Relaxed structures: In2Ga2Se3Te3

In In2Ga2Se3Te3, every In atom was replaced by Al or Sb. Each began in the structure of In2Ga2Se3Te3, and the atoms and the lattice relaxed within its symmetry.

In2Ga2Se3Te3 (P2/m), unstable to distortion according to a learned potential, relaxed in r2SCAN+D3(BJ) (VASP):
{"group": "P2/m", "cell": {"a": 6.885, "b": 4.004, "c": 9.744, "beta": 90.98}, "sites": [["Ga", "2n", 0.1637, 0.5, 0.809], ["In", "2m", 0.313, 0, 0.1971], ["Se", "1a", 0, 0, 0], ["Se", "2n", 0.142, 0.5, 0.326], ["Te", "1e", 0.5, 0.5, 0], ["Te", "2m", 0.321, 0, 0.6603]]}

In2Ga2Se3Te3 (P2/m), unstable to distortion according to a learned potential, relaxed in rev-vdW-DF2 (VASP):
{"group": "P2/m", "cell": {"a": 6.976, "b": 4.012, "c": 9.601, "beta": 90.45}, "sites": [["Ga", "2n", 0.1614, 0.5, 0.8112], ["In", "2m", 0.314, 0, 0.2031], ["Se", "1a", 0, 0, 0], ["Se", "2n", 0.1378, 0.5, 0.3356], ["Te", "1e", 0.5, 0.5, 0], ["Te", "2m", 0.3224, 0, 0.6527]]}

Al2Ga2Se3Te3 (P2/m), unstable to distortion according to a learned potential, relaxed in rev-vdW-DF2 (VASP):
{"group": "P2/m", "cell": {"a": 6.767, "b": 3.765, "c": 9.799, "beta": 90.61}, "sites": [["Al", "2m", 0.3154, 0, 0.1913], ["Ga", "2n", 0.1573, 0.5, 0.8193], ["Se", "1a", 0, 0, 0], ["Se", "2n", 0.1603, 0.5, 0.3149], ["Te", "1e", 0.5, 0.5, 0], ["Te", "2m", 0.3419, 0, 0.6592]]}

Sb2Ga2Se3Te3 (P2/m), unstable to distortion according to a learned potential, relaxed in r2SCAN+D3(BJ) (VASP):
{"group": "P2/m", "cell": {"a": 6.914, "b": 4.043, "c": 9.753, "beta": 91.68}, "sites": [["Ga", "2n", 0.1624, 0.5, 0.8109], ["Sb", "2m", 0.3213, 0, 0.1938], ["Se", "1a", 0, 0, 0], ["Se", "2n", 0.1477, 0.5, 0.336], ["Te", "1e", 0.5, 0.5, 0], ["Te", "2m", 0.3053, 0, 0.6529]]}

Sb2Ga2Se3Te3 (P2/m), unstable to distortion according to a learned potential, relaxed in rev-vdW-DF2 (VASP):
{"group": "P2/m", "cell": {"a": 6.957, "b": 4.074, "c": 9.714, "beta": 91.48}, "sites": [["Ga", "2n", 0.1591, 0.5, 0.8104], ["Sb", "2m", 0.3233, 0, 0.1981], ["Se", "1a", 0, 0, 0], ["Se", "2n", 0.1497, 0.5, 0.3442], ["Te", "1e", 0.5, 0.5, 0], ["Te", "2m", 0.3031, 0, 0.6475]]}
